Magnetic moments of Tm3Fe13C2 (P6/mmm)

The starting structure is that of Dy3Ni13B2 (P6/mmm), with Dy replaced by Tm, Ni replaced by Fe, and B replaced by C.

Method
VASP relaxed the atoms and the lattice in PBE, with PBE PAW potentials (C, Fe_pv, Tm_3), a 520 eV cutoff, Gaussian smearing of 0.1 eV and 6×6×3 k-points along the computed cell's own vectors. The spins are collinear and spin–orbit coupling is left out, so no moment has an orbital part. An atom's moment is the part within a sphere round it, so the atoms' moments needn't add up to the cell's. In a test, such moments on V to Ni lay typically 0.2 to 0.4 μB from measured ordered moments. In a test, a search of spin orders like the one below ended with antiparallel spins for three in four known antiferromagnets, and with parallel ones for seven in eight ferromagnets.

Computing times, on virtual CPUs of a shared Intel Xeon server
Method | k-points | Work | Runs | Total CPU time
PBE (VASP) | 6×6×3 | 1 cell of 18 atoms, relaxed | 5 | 12 h
A total includes any relaxation, mostly from another method's geometry, and further runs for band edges, spin states, other properties or references, whose cells and meshes can differ.

The 4f electrons of Tm are frozen in the core, as in Tm³⁺, so no computed moment includes theirs. By Hund's rules the free ion has 7 μB, from spin and orbit together, and a crystal's field can lower that. The PBE formation energy is against the pure elements, each relaxed by the same method, and has no fitted corrections. In a test on known compounds, such values lay typically 0.05 eV per atom from measured enthalpies, and over 0.18 in one case of ten. It doesn't show whether the crystal is stable against other compounds.

Results
Net spin moment of the 18-atom cell, without the 4f electrons of Tm: PBE gives 24.07 μB
Formation energy: PBE gives −0.110 eV/atom
Volume: PBE gives 12.95 Å³ per atom

In PBE the state given has antiparallel spins that don't cancel, and no gap or one of under 0.1 eV. Its spins started with sizes of 3 μB on Fe. The crystal was first relaxed from a start with parallel spins, and two other patterns of signs were then tried at that geometry. The first state is the one given. The nearest other had antiparallel spins that don't cancel, with a net moment of 18.15 μB for this cell, and lay 38 meV per atom of Fe above it. An order that wasn't tried may lie lower. The relaxation kept the symmetry of the atoms and their starting spins. Any distortions of under 0.02 Å were then averaged out.

Structure
The crystal is hexagonal (P6/mmm). Its 18-atom cell in JSON:
{"lattice_angstrom": [[5.0112, 0.0, 0.0], [-2.5056, 4.3398, 0.0], [0.0, 0.0, 10.7225]], "species": ["C", "C", "Fe", "Fe", "Fe", "Fe", "Fe", "Fe", "Fe", "Fe", "Fe", "Fe", "Fe", "Fe", "Fe", "Tm", "Tm", "Tm"], "fractional": [[0.6667, 0.3333, 0.0], [0.3333, 0.6667, 0.0], [0.0, 0.5, 0.5], [0.5, 0.0, 0.5], [0.5, 0.5, 0.5], [0.6667, 0.3333, 0.3148], [0.3333, 0.6667, 0.3148], [0.3333, 0.6667, 0.6852], [0.6667, 0.3333, 0.6852], [0.0, 0.5, 0.1276], [0.5, 0.0, 0.1276], [0.5, 0.5, 0.1276], [0.0, 0.5, 0.8724], [0.5, 0.0, 0.8724], [0.5, 0.5, 0.8724], [0.0, 0.0, 0.0], [0.0, 0.0, 0.3206], [0.0, 0.0, 0.6794]]}

Spin moments in μB, without the 4f electrons of Tm, in the same order of atoms:
PBE: −0.07 −0.07 2.18 2.18 2.18 2.37 2.37 2.37 2.37 1.61 1.61 1.61 1.61 1.61 1.61 −0.36 −0.41 −0.41